Relaxed structures: LiMg2

A uniaxial stress strained LiMg2 along [0001]. Positive strain is tensile. The atoms and the rest of the lattice relaxed, so that the only stress is the imposed one.

LiMg2 (P63/mmc), relaxed in PBE (VASP):
{"group": "P6_3/mmc", "cell": {"a": 3.151, "c": 15.125}, "sites": [["Li", "2c", "1/3", "2/3", 0.25], ["Mg", "4f", "1/3", "2/3", 0.587]]}

LiMg2 (P63/mmc), relaxed in PW91 (Quantum ESPRESSO):
{"group": "P6_3/mmc", "cell": {"a": 3.159, "c": 15.134}, "sites": [["Li", "2c", "1/3", "2/3", 0.25], ["Mg", "4f", "1/3", "2/3", 0.5869]]}

LiMg2 (P63/mmc), -2% uniaxial strain along [0001], relaxed in PBE (VASP):
{"group": "P6_3/mmc", "cell": {"a": 3.16, "c": 14.822}, "sites": [["Li", "2c", "1/3", "2/3", 0.25], ["Mg", "4f", "1/3", "2/3", 0.5874]]}

LiMg2 (P63/mmc), -2% uniaxial strain along [0001], relaxed in PBEsol (SIESTA):
{"group": "P6_3/mmc", "cell": {"a": 3.133, "c": 14.761}, "sites": [["Li", "2c", "1/3", "2/3", 0.25], ["Mg", "4f", "1/3", "2/3", 0.5873]]}

LiMg2 (P63/mmc), -1% uniaxial strain along [0001], relaxed in PBE (VASP):
{"group": "P6_3/mmc", "cell": {"a": 3.155, "c": 14.974}, "sites": [["Li", "2c", "1/3", "2/3", 0.25], ["Mg", "4f", "1/3", "2/3", 0.5872]]}

LiMg2 (P63/mmc), -1% uniaxial strain along [0001], relaxed in PBEsol (SIESTA):
{"group": "P6_3/mmc", "cell": {"a": 3.13, "c": 14.912}, "sites": [["Li", "2c", "1/3", "2/3", 0.25], ["Mg", "4f", "1/3", "2/3", 0.587]]}

LiMg2 (P63/mmc), +1% uniaxial strain along [0001], relaxed in PBE (VASP):
{"group": "P6_3/mmc", "cell": {"a": 3.148, "c": 15.276}, "sites": [["Li", "2c", "1/3", "2/3", 0.25], ["Mg", "4f", "1/3", "2/3", 0.5867]]}

LiMg2 (P63/mmc), +1% uniaxial strain along [0001], relaxed in PBEsol (SIESTA):
{"group": "P6_3/mmc", "cell": {"a": 3.125, "c": 15.213}, "sites": [["Li", "2c", "1/3", "2/3", 0.25], ["Mg", "4f", "1/3", "2/3", 0.5865]]}

LiMg2 (P63/mmc), +2% uniaxial strain along [0001], relaxed in PBE (VASP):
{"group": "P6_3/mmc", "cell": {"a": 3.147, "c": 15.427}, "sites": [["Li", "2c", "1/3", "2/3", 0.25], ["Mg", "4f", "1/3", "2/3", 0.5865]]}

LiMg2 (P63/mmc), +2% uniaxial strain along [0001], relaxed in PW91 (Quantum ESPRESSO):
{"group": "P6_3/mmc", "cell": {"a": 3.155, "c": 15.436}, "sites": [["Li", "2c", "1/3", "2/3", 0.25], ["Mg", "4f", "1/3", "2/3", 0.5865]]}

LiMg2 (P63/mmc), +2% uniaxial strain along [0001], relaxed in PBEsol (SIESTA):
{"group": "P6_3/mmc", "cell": {"a": 3.125, "c": 15.364}, "sites": [["Li", "2c", "1/3", "2/3", 0.25], ["Mg", "4f", "1/3", "2/3", 0.5862]]}

LiMg2 (P63/mmc), +2% uniaxial strain along [0001], other dimensions held, relaxed in PBE (VASP):
{"group": "P6_3/mmc", "cell": {"a": 3.151, "c": 15.427}, "sites": [["Li", "2c", "1/3", "2/3", 0.25], ["Mg", "4f", "1/3", "2/3", 0.5865]]}

LiMg2 (P63/mmc), +2% uniaxial strain along [0001], other dimensions held, relaxed in PBEsol (SIESTA):
{"group": "P6_3/mmc", "cell": {"a": 3.127, "c": 15.364}, "sites": [["Li", "2c", "1/3", "2/3", 0.25], ["Mg", "4f", "1/3", "2/3", 0.5862]]}
